Relaxed structures: ScCu5Ga7

One point defect at a time was put into ScCu5Ga7: Ga vacancy (next to 6 Cu, 7 Ga and 1 Sc); C interstitial. The perfect cell has 26 atoms. Its lattice was held, and the atoms relaxed.

ScCu5Ga7 (C2), relaxed in r2SCAN:
{"group": "C2", "cell": {"a": 10.05, "b": 8.408, "c": 5.125, "beta": 120.66}, "sites": [["Cu", "2b", 0, 0.7587, 0.5], ["Cu", "4c", 0.2473, 0.246, 0.4994], ["Cu", "4c", 0.2477, 0.2459, 0.9955], ["Ga", "2a", 0, 0.3498, 0], ["Ga", "2a", 0, 0.6546, 0], ["Ga", "2b", 0, 0.2319, 0.5], ["Ga", "4c", 0.1613, 0.505, 0.6606], ["Ga", "4c", 0.1868, 0.9888, 0.6867], ["Sc", "2a", 0, 0.9992, 0]]}

ScCu5Ga7 (C2), relaxed in PBEsol:
{"group": "C2", "cell": {"a": 10.014, "b": 8.389, "c": 5.095, "beta": 120.58}, "sites": [["Cu", "2b", 0, 0.7589, 0.5], ["Cu", "4c", 0.2473, 0.2459, 0.4994], ["Cu", "4c", 0.2477, 0.2458, 0.9956], ["Ga", "2a", 0, 0.3501, 0], ["Ga", "2a", 0, 0.6558, 0], ["Ga", "2b", 0, 0.231, 0.5], ["Ga", "4c", 0.1616, 0.5047, 0.661], ["Ga", "4c", 0.1859, 0.9886, 0.6858], ["Sc", "2a", 0, 0.9995, 0]]}

A neutral Ga vacancy (next to 6 Cu, 7 Ga and 1 Sc) in ScCu5Ga7 (C2), 26-atom cell, relaxed in r2SCAN:
25
Lattice="-2.5625 4.3227 4.2041 2.5625 -4.3227 4.2041 7.6876 4.3227 -4.2041" pbc="T T T"
Ga 2.573 1.721 -0.101
Ga 7.673 1.86 -0.068
Ga 5.215 3.008 0.084
Ga 5.214 5.656 0.065
Ga 2.563 4.323 1.323
Ga 2.583 -0.019 1.844
Ga 7.667 0.019 1.844
Cu 1.282 2.119 2.024
Cu 3.843 6.526 2.024
Cu 3.82 -2.15 2.111
Cu 3.816 2.144 2.073
Cu 6.43 2.15 2.111
Cu 8.949 2.148 2.077
Cu 0.051 4.296 2.315
Cu 5.074 4.349 2.315
Ga 0 0 2.823
Ga 5.125 0 2.927
Ga 0.015 2.462 4.136
Ga 5.114 2.602 4.104
Sc 2.563 4.323 4.198
Ga 2.473 -1.333 4.269
Ga 2.473 1.315 4.288
Cu -1.262 2.175 6.281
Cu 3.872 2.179 6.277
Sc 0 0 8.231

A neutral Ga vacancy (next to 6 Cu, 7 Ga and 1 Sc) in ScCu5Ga7 (C2), 26-atom cell, relaxed in PBEsol:
25
Lattice="-2.5474 4.3106 4.1947 2.5474 -4.3106 4.1947 7.6422 4.3106 -4.1947" pbc="T T T"
Ga 2.558 1.698 -0.101
Ga 7.629 1.837 -0.07
Ga 5.17 2.995 0.08
Ga 5.169 5.648 0.061
Ga 2.547 4.311 1.328
Ga 2.564 -0.023 1.836
Ga 7.625 0.023 1.836
Cu 1.275 2.11 2.022
Cu 3.82 6.512 2.022
Cu 3.799 -2.151 2.101
Cu 3.796 2.134 2.067
Cu 8.895 2.15 2.07
Cu 6.391 2.151 2.101
Cu 0.051 4.283 2.306
Cu 5.044 4.338 2.306
Ga 0 0 2.845
Ga 5.095 0 2.923
Ga 0.014 2.473 4.125
Ga 5.084 2.613 4.094
Sc 2.547 4.311 4.19
Ga 2.473 -1.337 4.256
Ga 2.472 1.316 4.274
Cu -1.252 2.161 6.264
Cu 3.846 2.176 6.262
Sc 0 0 8.218

A neutral C interstitial in ScCu5Ga7 (C2), 26-atom cell, relaxed in r2SCAN:
27
Lattice="-2.5625 4.3227 4.2041 2.5625 -4.3227 4.2041 7.6876 4.3227 -4.2041" pbc="T T T"
Ga 5.525 4.3 -2.074
Ga 2.498 1.743 -0.177
Ga 7.601 1.427 -0.069
Ga 5.098 2.924 0.03
Ga 5.093 5.731 0.026
Ga 2.512 4.337 1.145
C 6.298 -0.009 1.334
Ga 7.613 4.315 1.274
Ga 2.529 0.028 1.77
Cu 6.358 2.102 2.012
Cu 1.219 2.18 1.986
Cu 8.893 2.24 2.002
Cu 6.353 6.475 2.043
Cu 3.72 2.236 2.059
Cu 5.128 4.288 2.138
Cu 3.774 6.358 2.072
Ga 4.929 0.028 2.835
Ga 0.198 -0.021 2.968
Ga -0.088 2.639 4.049
Sc 2.339 4.334 3.987
Ga 5.088 2.776 4.1
Ga 2.474 -1.39 4.163
Ga 2.483 1.388 4.152
Sc 7.667 4.324 4.177
Cu 1.159 2.149 6.217
Cu 3.786 2.223 6.154
Cu 2.506 0.038 6.306

A neutral C interstitial in ScCu5Ga7 (C2), 26-atom cell, relaxed in PBEsol:
27
Lattice="-2.5474 4.3106 4.1947 2.5474 -4.3106 4.1947 7.6422 4.3106 -4.1947" pbc="T T T"
Ga 5.517 4.293 -2.074
Ga 2.479 1.722 -0.178
Ga 7.562 1.428 -0.076
Ga 5.054 2.911 0.02
Ga 5.045 5.717 0.018
Ga 2.489 4.324 1.16
C 6.277 -0.012 1.322
Ga 7.559 4.305 1.286
Ga 2.517 0.025 1.761
Cu 6.305 2.074 1.998
Cu 1.21 2.169 1.983
Cu 8.83 2.248 1.999
Cu 6.313 6.457 2.031
Cu 3.699 2.223 2.053
Cu 5.099 4.272 2.128
Cu 3.746 6.334 2.067
Ga 4.912 0.027 2.841
Ga 0.204 -0.027 2.975
Ga -0.09 2.635 4.036
Sc 2.323 4.322 3.983
Ga 2.477 1.39 4.144
Ga 5.054 2.787 4.09
Ga 2.464 -1.393 4.154
Sc 7.627 4.311 4.169
Cu 3.76 2.236 6.145
Cu 1.156 2.149 6.198
Cu 2.495 0.041 6.294
